Pb2Zn2S3Te (P3m1)

Pb2Zn2S3Te was built from Cd2Zn2S3Te (P3m1; itself made from ZnS by substitution) by replacing Cd by Pb.

How was it computed?
VASP relaxed the cell in PBE, with PBE PAW potentials (S, Zn, Te, Pb_d), a 450 eV cutoff, Gaussian smearing of 0.02 eV. That geometry also served for the hybrid HSE06 (VASP) and LAK (VASP). A copy was also relaxed with the machine-learned potential PET-OMat-S.

Computing times, on virtual CPUs of a shared server
Method | k-points | One run
PBE (VASP) | 7×7×2 | 2.7 min on 1 CPU
LAK (VASP) | 7×7×2 | 9.4 min on 1 CPU
HSE06 (VASP) | 4×4×1 | 2.7 min on 2 CPUs
PET-OMat-S | n/a | under 1 s on 1 CPU
One run is the wall time to compute the 8-atom cell from scratch, at fixed geometry with those k-points, plus any analysis of its bands, orbitals and charges, which differs between methods.

A machine-learned potential finds that this structure, once disturbed, distorts and gains at least 52 meV per atom. The HSE06 k-mesh misses a band edge, which was reached by a step of 0.16 eV along the PBE bands. Spin-orbit coupling is left out of the properties listed below, though the crystal holds Pb and Te. The formation energy's elemental references include the S8 molecule. In PBE, the conduction edge lies off the points of symmetry and was only roughly located, which at times puts the electron mass 10% or more off. In PBE, the valence edge lies off the points of symmetry and was only roughly located, which at times puts the hole mass 10% or more off.

What does the calculation predict?
Property | Method and value
Band gap (eV) | PBE gives 0.88, HSE06 gives 1.43, LAK gives 1.21
Formation energy (eV/atom) | PBE gives −0.454, PET-OMat-S gives −0.468
Volume per atom (Å³) | PBE gives 29.04, PET-OMat-S gives 29.01
Harmonic-mean electron mass (m_e) | PBE gives 0.619
Harmonic-mean hole mass (m_e) | PBE gives 0.64, LAK gives 0.70

In PBE the gap is indirect; the valence edge is mainly S p.

What is known of its stability?
At 0 K, PET-OMat-S finds a vibration that is very soft or unstable.

Where are the atoms?
The crystal is trigonal (P3m1). Its primitive cell in POSCAR format:
Pb2Zn2S3Te
1.0
2.0201 -3.4989 0
-4.0401 0 0
0 0 -16.4344
S Zn Pb Te
3 2 2 1
Direct
0.6667 0.3333 0.0722
0.3333 0.6667 0.5541
0 0 0.2578
0.6667 0.3333 0.2246
0 0 0.047
0.3333 0.6667 0.7576
0 0 0.4659
0 0 0.8707